Relaxed structures: CdIn4As4S

Films of CdIn4As4S with (11-20) faces were cut to different thicknesses. Each has the bulk's composition, and bare surfaces. The in-plane lattice was held at the bulk's, and all atoms relaxed.

CdIn4As4S (R3m), relaxed in PBE:
{"group": "R3m", "cell": {"a": 4.349, "c": 53.077}, "sites": [["As", "3a", 0, 0, 0.0489], ["As", "3a", 0, 0, 0.2515], ["As", "3a", 0, 0, 0.4497], ["As", "3a", 0, 0, 0.8506], ["Cd", "3a", 0, 0, 0.9993], ["In", "3a", 0, 0, 0.2007], ["In", "3a", 0, 0, 0.399], ["In", "3a", 0, 0, 0.6013], ["In", "3a", 0, 0, 0.7999], ["S", "3a", 0, 0, 0.6491]]}

The (11-20) surface of CdIn4As4S (R3m), 4.3 Å film, relaxed in PBE:
20
Lattice="17.8696 0 0 -1.0584 7.4579 0 0 0 15.1745" pbc="T T F"
As 11.684 0.232 6.185
As 4.344 1.69 6.159
As 14.812 3.233 6.177
As 7.486 4.676 6.191
S 0.28 6.128 6.576
In 14.038 0.935 7.247
In 6.692 2.379 7.247
Cd 17.115 3.832 7.222
In 9.832 5.4 7.257
In 2.505 6.919 7.328
In 3.035 3.19 7.846
In 10.362 1.671 7.918
In 13.509 4.664 7.927
In 6.163 6.108 7.927
Cd 17.644 0.103 7.953
S 0.809 2.399 8.599
As 8.016 0.947 8.983
As 11.154 3.961 8.99
As 3.814 5.419 9.016
As 14.283 6.962 8.998

The (11-20) surface of CdIn4As4S (R3m), 6.5 Å film, relaxed in PBE:
30
Lattice="17.8696 0 0 -1.0584 7.4579 0 0 0 17.349" pbc="T T F"
As 11.52 0.423 6.231
As 4.104 1.904 6.221
As 14.679 3.416 6.229
As 7.296 4.886 6.217
S 0.171 6.226 6.543
In 14.057 0.939 6.881
In 6.65 2.408 6.871
Cd 17.145 3.828 6.947
In 9.828 5.397 6.871
In 2.517 6.887 6.905
As 7.998 0.96 8.674
In 10.709 1.293 8.674
S 0.711 2.471 8.674
In 3.264 2.732 8.674
As 11.166 3.961 8.674
In 13.876 4.267 8.674
As 3.817 5.384 8.674
In 6.511 5.742 8.674
As 14.35 6.942 8.674
Cd -0.898 7.35 8.674
Cd 17.145 3.828 10.402
In 2.517 6.887 10.444
In 14.057 0.939 10.468
In 6.65 2.408 10.478
In 9.828 5.397 10.478
S 0.171 6.226 10.806
As 11.52 0.423 11.118
As 4.104 1.904 11.128
As 14.679 3.416 11.12
As 7.296 4.886 11.132

The (11-20) surface of CdIn4As4S (R3m), 8.7 Å film, relaxed in PBE:
40
Lattice="17.8696 0 0 -1.0584 7.4579 0 0 0 19.5234" pbc="T T F"
As 11.547 0.404 6.183
As 4.113 1.883 6.16
As 14.703 3.401 6.186
As 7.294 4.882 6.198
S 0.163 6.224 6.58
In 14.026 0.983 7.003
In 6.6 2.453 6.983
In 9.783 5.446 6.999
Cd 17.103 3.843 7.092
In 2.474 6.946 7.069
In 10.626 1.391 8.494
In 3.188 2.852 8.479
In 13.789 4.38 8.498
In 6.404 5.84 8.534
Cd -0.967 7.395 8.567
As 7.958 1.011 8.726
S 0.68 2.503 8.754
As 11.12 4.013 8.76
As 3.743 5.454 8.808
As 14.302 7.004 8.764
As 4.272 1.725 10.716
As 11.65 0.284 10.763
As 14.831 3.275 10.76
As 7.429 4.74 10.797
S 0.151 6.232 10.77
In 14.318 0.651 11.026
In 6.933 2.111 10.989
Cd -0.438 3.666 10.956
In 10.097 5.12 11.03
In 2.659 6.581 11.045
Cd 17.632 0.114 12.431
In 10.312 1.717 12.524
In 3.003 3.217 12.455
In 13.496 4.712 12.521
In 6.071 6.182 12.541
S 0.692 2.495 12.944
As 7.823 1.153 13.326
As 11.017 4.133 13.341
As 14.174 7.13 13.338
As 3.584 5.612 13.364
